Relaxed structures: NaMnSb

In NaMnSb, one Mn atom in 8 was replaced by Cr, Fe or Ni. All runs used one cell of 24 atoms, in which the atoms and the lattice relaxed.

Cr substituting for Mn in NaMnSb (P4/nmm), 1 in 8, spin-polarized, relaxed in PBEsol (VASP):
{"group": "I-42m", "cell": {"a": 6.062, "c": 29.75}, "sites": [["Cr", "2b", 0, 0, 0.5], ["Mn", "2a", 0, 0, 0], ["Mn", "4c", 0, 0.5, 0], ["Mn", "4d", 0, 0.5, 0.25], ["Mn", "4e", 0, 0, 0.2499], ["Na", "8i", 0.2487, 0.2487, 0.5866], ["Na", "8i", 0.2493, 0.2493, 0.837], ["Sb", "8i", 0.2474, 0.2474, 0.9455], ["Sb", "8i", 0.2496, 0.2496, 0.6961]]}

Fe substituting for Mn in NaMnSb (P4/nmm), 1 in 8, spin-polarized, relaxed in PBEsol (VASP):
{"group": "I-42m", "cell": {"a": 6.062, "c": 29.56}, "sites": [["Fe", "2b", 0, 0, 0.5], ["Mn", "2a", 0, 0, 0], ["Mn", "4c", 0, 0.5, 0], ["Mn", "4d", 0, 0.5, 0.25], ["Mn", "4e", 0, 0, 0.2501], ["Na", "8i", 0.2488, 0.2488, 0.086], ["Na", "8i", 0.2492, 0.2492, 0.3371], ["Sb", "8i", 0.2464, 0.2464, 0.447], ["Sb", "8i", 0.2496, 0.2496, 0.1957]]}

Ni substituting for Mn in NaMnSb (P4/nmm), 1 in 8, spin-polarized, relaxed in PBEsol (VASP):
{"group": "I-42m", "cell": {"a": 6.04, "c": 29.568}, "sites": [["Mn", "2a", 0, 0, 0], ["Mn", "4c", 0, 0.5, 0], ["Mn", "4d", 0, 0.5, 0.25], ["Mn", "4e", 0, 0, 0.2501], ["Na", "8i", 0.2483, 0.2483, 0.0854], ["Na", "8i", 0.2491, 0.2491, 0.3379], ["Ni", "2b", 0, 0, 0.5], ["Sb", "8i", 0.2433, 0.2433, 0.4477], ["Sb", "8i", 0.2495, 0.2495, 0.1955]]}
